Orthorhombic MnTaC2 from first principles

This crystal was modelled from MnVC2 (Amm2; itself made from CrB by substitution) by replacing V by Ta.

Method
The geometry is from PBEsol (GPAW, 550 eV cutoff) under symmetry constraints. Single-point runs followed with r2SCAN (VASP). Values from the machine-learned potential PET-OMat-S follow a separate relaxation.

Computing times, on virtual CPUs of a shared server
Method | k-points | One run
PBEsol (GPAW) | 15×13×13 | 2.1 min on 8 CPUs
r2SCAN (VASP) | 15×13×13 | not given
PET-OMat-S | n/a | under 1 s on 1 CPU
One run is the wall time to compute the 4-atom cell from scratch, at fixed geometry with those k-points, plus any analysis of its bands, orbitals and charges, which differs between methods.

A machine-learned potential finds that this structure, once disturbed, distorts and gains at least 379 meV per atom. The density of states is a broadened average over interpolated bands, and can be 20% or more from the value at the Fermi level itself. The formation energy's elemental references include diamond-cubic C and antiferromagnetic fcc Mn. The Fermi velocity is from interpolated bands, which at times puts it 10 to 20% too low. Bulk MnTaC2 was computed with parallel spins. At its relaxed geometry under PBEsol, the lower of two antiparallel starts ends within 15 meV per magnetic atom, so the true order is left open.

Properties
Property | PBEsol | PET-OMat-S | r2SCAN
Formation energy (eV/atom) | 0.433 | 0.466 | n/a
Spin moment per atom (μB) | 0.20 | n/a | 0.54
Volume per atom (Å³) | 9.24 | 9.57 | n/a
Density of states at E_F (states/eV per atom) | 0.55 | n/a | 0.64
Mean Fermi velocity (10⁵ m/s) | 3.4 | n/a | 3.3

It has no band gap in PBEsol, and the states at the Fermi level are mainly Mn d and Ta d.

Stability
At 0 K, PET-OMat-S finds it unstable, with imaginary vibration at the zone centre (down to 78i cm⁻¹). In PBEsol it is unstable against its elements.

Structure
The crystal is orthorhombic (Amm2). Its primitive cell in extended XYZ format, in Å:
4
Lattice="2.6524 0 0 0 1.8708 3.7259 0 -1.8708 3.7259" pbc="T T T"
C 1.326 0 3.271
C 0 0 4.128
Ta 0 0 6.309
Mn 1.326 0 1.195